Computed properties of Ta5Ni8 (R-3m)

The starting structure is a calculated one from the Open Quantum Materials Database.

Our DFT code relaxed the cell in r2SCAN, with our DFT code's soft PAW datasets, plane waves to 500 eV, Gaussian smearing of 0.1 eV. That geometry also served for the hybrid HSE06 (our DFT code). A copy was also relaxed with PBEsol (our DFT code).

Computing times, on virtual CPUs of a shared AMD EPYC server
Method | k-points | One run
r2SCAN (our DFT code) | 7×7×7 | 80 s on 1 CPU
r2SCAN (VASP) | 7×7×7 | not given
PBEsol (our DFT code) | 7×7×7 | 62 s on 1 CPU
r2SCAN+rVV10 (our DFT code) | 7×7×7 | 54 s on 1 CPU
HSE06 (our DFT code) | 7×7×7 | 55 s on 16 CPUs
One run is the wall time to compute the 13-atom cell from scratch, at fixed geometry with those k-points, plus any analysis of its bands, orbitals and charges, which differs between methods.

The properties listed below are for a state with no moment on Ni. HSE06 tends to make a metal's bands too wide and its moments too large, so a GGA is often nearer to measurement. The density of states is a broadened average over interpolated bands, and can be 20% or more from the value at the Fermi level itself.

The crystal is trigonal (R-3m). Its primitive cell in POSCAR format:
Ta5Ni8
1.0
4.7819 0 0
-2.3909 -4.1412 0
0 2.7608 -8.7247
Ni Ta
8 5
Direct
0.6542 0.3083 0.9625
0.3458 0.6917 0.0375
0.5824 0.6776 0.7728
0.4176 0.3224 0.2272
0.0952 0.1904 0.7728
0.9048 0.8096 0.2272
0.0952 0.6776 0.7728
0.9048 0.3224 0.2272
0 0 0
0.8356 0.6713 0.5069
0.1644 0.3287 0.4931
0.5545 0.1089 0.6634
0.4455 0.8911 0.3366

Formation energy (eV/atom): r2SCAN gives −0.222, PBEsol gives −0.258
Volume per atom (Å³): r2SCAN gives 13.29, PBEsol gives 13.15
Bulk modulus (GPa): PBEsol gives 234
Density of states within 0.4 eV of E_F (states/eV per atom): r2SCAN gives 0.76, HSE06 gives 0.58, PBEsol gives 0.77
Shear modulus (GPa): PBEsol gives 66
Debye temperature from elasticity (K): PBEsol gives 317

It has no band gap in r2SCAN, and the states at the Fermi level are mainly Ni d and Ta d. It has none in HSE06 either.

At 0 K, PBEsol finds no imaginary vibration at the zone centre.